Trigonal V7Cr6 from first principles

V7Cr6 was modelled from Ta7Cr6 (R-3m) by replacing Ta by V.

Structure relaxed by r2SCAN in the program VASP. Relaxed separately: PBEsol (Quantum ESPRESSO) and the machine-learned potential MACE-MPA-0.

Computing times, on virtual CPUs of a shared Intel Xeon server
Method | k-points | One run
r2SCAN (VASP) | 8×8×8 | not given
r2SCAN (GPAW) | 8×8×8 | 49 min on 8 CPUs
PBEsol (Quantum ESPRESSO) | 8×8×8 | not given
MACE-MPA-0 | n/a | under 1 s on 1 CPU
PBEsol+DMFT (w2dynamics) | 8×8×8 | not given
One run is the wall time to compute the 13-atom cell from scratch, at fixed geometry with those k-points, plus any analysis of its bands, orbitals and charges, which differs between methods. DMFT's k-points and times are for primitive cells, which can have fewer atoms, and one run covers its bands and all the iterations of its loop.

The properties listed below are for a state with no moment on Cr. The density of states is a broadened average over interpolated bands, and can be 20% or more from the value at the Fermi level itself.

data_V7Cr6
_symmetry_space_group_name_H-M 'R-3m'
_symmetry_Int_Tables_number 166
_cell_length_a 4.694
_cell_length_b 4.694
_cell_length_c 25.862
_cell_angle_alpha 90
_cell_angle_beta 90
_cell_angle_gamma 120
loop_
_atom_site_label
_atom_site_fract_x
_atom_site_fract_y
_atom_site_fract_z
Cr1 0.3383 0.1692 0.0768
V1 0 0 0
V2 0 0 0.1684
V3 0 0 0.3523
V4 0 0 0.4556

Method | Formation energy (eV/atom) | Volume per atom (Å³) | Bulk modulus (GPa) | Density of states within 0.4 eV of E_F (states/eV per atom)
r2SCAN | 0.156 | 12.65 | n/a | 0.92
PBEsol | 0.033 | 12.46 | n/a | 1.02
MACE-MPA-0 | 0.045 | 12.83 | 182 | n/a

It has no band gap in r2SCAN, and the states at the Fermi level are mainly V d and Cr d. Dynamical mean-field theory (PBEsol+DMFT in w2dynamics; U = 4.5 eV and J = 0.7 eV on Cr d; U = 4.9 eV and J = 0.64 eV on V d) describes the paramagnet at 600 K. Such results depend on U and J. The paramagnet is a Fermi liquid. It has a mass enhancement of 1.3 and no large unscreened d moment.

At 0 K, MACE-MPA-0 finds no imaginary vibration in a supercell of 52 atoms. In r2SCAN it is unstable against its elements.